Trigonal LiTi2Ni6O13 from first principles

The starting structure is that of NaTi8O13 (R-3), with the Ti on one of its sites replaced by Ni, and Na replaced by Li.

Method
VASP relaxed the atoms and the lattice in PBE+U, with PBE PAW potentials (Li_sv, O, Ti_pv, Ni_pv), a 520 eV cutoff, Gaussian smearing of 0.05 eV, U = 6.2 eV on Ni d and 4×4×4 k-points along the computed cell's own vectors. r2SCAN was run once at that geometry, with no U, from the same starting spins. The spins are collinear and spin–orbit coupling is left out, so no moment has an orbital part. An atom's moment is the part within a sphere round it, so the atoms' moments needn't add up to the cell's. In a test, such moments on V to Ni lay typically 0.2 to 0.4 μB from measured ordered moments. In a test, a search of spin orders like the one below ended with antiparallel spins for three in four known antiferromagnets, and with parallel ones for seven in eight ferromagnets.

Computing times, on virtual CPUs of a shared server
Method | k-points | Work | Runs | Total CPU time
PBE+U (VASP) | 4×4×4 | 1 cell of 22 atoms, relaxed | 10 | 8.3 h
r2SCAN (VASP) | 4×4×4 | 1 cell of 22 atoms, fixed geometry | 1 | 35 min
A total includes any relaxation, mostly from another method's geometry, and further runs for band edges, spin states, other properties or references, whose cells and meshes can differ.

A machine-learned potential finds that the relaxed structure, once disturbed, distorts and gains about 35 meV per atom or more. In a metal, r2SCAN tends to overstate moments. The PBE+U formation energy is against the pure elements, each relaxed by the same method but with no U on Ni. It includes the fitted corrections of Wang et al. (2021) that the Materials Project uses: −0.687 eV for each O and −2.541 eV for each Ni. In a test on known compounds, such values lay typically 0.05 eV per atom from measured enthalpies, and over 0.18 in one case of ten. It doesn't show whether the crystal is stable against other compounds.

Results
Property | Method and value
Net spin moment of the 22-atom cell | PBE+U gives 7.00 μB, r2SCAN gives 7.00 μB
Formation energy | PBE+U gives −1.696 eV/atom
Volume | PBE+U gives 10.76 Å³ per atom

In PBE+U the state given has parallel spins, and no gap or one of under 0.1 eV. Its spins started with sizes of 0.6 μB on Ti and 1 μB on Ni. The crystal was first relaxed from a start with parallel spins, and two other patterns of signs were then tried at that geometry. The first state is the one given. The nearest other had antiparallel spins that don't cancel, with a net moment of 4.80 μB for this cell, and lay 60 meV per atom of Ni above it. An order that wasn't tried may lie lower. The relaxation kept the symmetry of the atoms and their starting spins. Any distortions of under 0.02 Å were then averaged out.

Structure
The crystal is trigonal (R-3). Its 22-atom cell in extended XYZ format, in Å:
22
Lattice="3.8526 2.2243 4.6038 -3.8526 2.2243 4.6038 0 -4.4486 4.6038" pbc="T T T"
Li 0 0 6.906
O 0 0 0
O -0.171 -1.631 4.67
O 1.498 0.667 4.67
O -1.327 0.964 4.67
O 0.171 1.631 9.142
O -1.498 -0.667 9.142
O 1.327 -0.964 9.142
O 0.603 -3.063 6.935
O 2.351 2.054 6.935
O -2.954 1.009 6.935
O -0.603 3.063 6.877
O -2.351 -2.054 6.877
O 2.954 -1.009 6.877
Ti 0 0 3.793
Ti 0 0 10.018
Ni 2.124 -2.369 8.024
Ni 0.99 3.024 8.024
Ni -3.114 -0.655 8.024
Ni -2.124 2.369 5.787
Ni -0.99 -3.024 5.787
Ni 3.114 0.655 5.787

Spin moments in μB, in the same order of atoms:
PBE+U: 0.00 0.02 −0.13 −0.13 −0.13 −0.13 −0.13 −0.13 −0.20 −0.20 −0.20 −0.20 −0.20 −0.20 0.10 0.10 1.51 1.51 1.51 1.51 1.51 1.51
r2SCAN: 0.00 0.21 −0.01 −0.01 −0.01 −0.01 −0.01 −0.01 −0.05 −0.05 −0.05 −0.05 −0.05 −0.05 0.08 0.08 1.16 1.16 1.16 1.16 1.16 1.16